Computed properties of NbCrSe2 (P-6m2)

This crystal was derived from NbInSe2 (P-6m2) by replacing In by Cr.

Method
PBEsol: plane-wave DFT (GPAW), gave the structure
MACE-MPA-0: machine-learned potential, relaxed for itself
LAK: meta-GGA DFT (VASP), at the PBEsol geometry
PW91: plane-wave DFT (VASP), relaxed for itself

Computing times, on virtual CPUs of a shared server
Method | k-points | One run
PBEsol (GPAW) | 14×14×5 | 2.6 min on 2 CPUs
PW91 (VASP) | 14×14×5 | not given
LAK (VASP) | 14×14×5 | not given
MACE-MPA-0 | n/a | under 1 s on 1 CPU
One run is the wall time to compute the 4-atom cell from scratch, at fixed geometry with those k-points, plus any analysis of its bands, orbitals and charges, which differs between methods.

The density of states is a broadened average over interpolated bands, and can be 20% or more from the value at the Fermi level itself. The Fermi velocity is from interpolated bands, which at times puts it 10 to 20% too low. Bulk NbCrSe2 was computed with parallel spins. At its relaxed geometry under PBEsol, the lower of two antiparallel starts ends about 235 meV per magnetic atom lower, so the moment, gap and stability given are not the ground state's.

Structure
{"space_group": "P-6m2 (No. 187)", "abc_angstrom": [3.374, 3.374, 8.253], "angles": [90, 90, 120], "sites": [["Se", "2i", 0.6667, 0.3333, 0.2969], ["Nb", "1b", 0, 0, 0.5], ["Cr", "1e", 0.6667, 0.3333, 0]]}

Properties
Property | Method and value
Formation energy (eV/atom) | MACE-MPA-0 gives −0.280, PW91 gives −0.275
Spin moment per atom (μB) | PBEsol gives 1.05, LAK gives 1.05, PW91 gives 1.06
Volume per atom (Å³) | PBEsol gives 20.35, MACE-MPA-0 gives 22.37, PW91 gives 21.64
Bulk modulus (GPa) | MACE-MPA-0 gives 82
Density of states at E_F (states/eV per atom) | PBEsol gives 0.39, LAK gives 0.30, PW91 gives 0.44
Mean Fermi velocity (10⁵ m/s) | PBEsol gives 3.5, LAK gives 4.4, PW91 gives 3.1

It has no band gap in PBEsol, and the states at the Fermi level are mainly Cr d and Nb d.

Stability
At 0 K, MACE-MPA-0 finds no imaginary vibration in a supercell of 64 atoms.